Relaxed structures: HfSi3O8

In HfSi3O8 at 12 GPa, every Si atom was replaced by Ge or Nb. Each began in the structure of HfSi3O8, and the atoms and the lattice relaxed at 12 GPa within its symmetry.

HfGe3O8 (P-4m2), at 12 GPa, relaxed in PBE (VASP):
{"group": "P-4m2", "cell": {"a": 3.735, "c": 9.488}, "sites": [["Ge", "1c", 0.5, 0.5, 0.5], ["Ge", "2g", 0, 0.5, 0.2678], ["Hf", "1a", 0, 0, 0], ["O", "2e", 0, 0, 0.2256], ["O", "2f", 0.5, 0.5, 0.3027], ["O", "2g", 0, 0.5, 0.0689], ["O", "2g", 0, 0.5, 0.4641]]}

HfNb3O8 (P-4m2), at 12 GPa, relaxed in PBE (VASP):
{"group": "P-4m2", "cell": {"a": 3.978, "c": 9.044}, "sites": [["Hf", "1a", 0, 0, 0], ["Nb", "1c", 0.5, 0.5, 0.5], ["Nb", "2g", 0, 0.5, 0.2733], ["O", "2e", 0, 0, 0.2354], ["O", "2f", 0.5, 0.5, 0.2658], ["O", "2g", 0, 0.5, 0.0446], ["O", "2g", 0, 0.5, 0.5025]]}
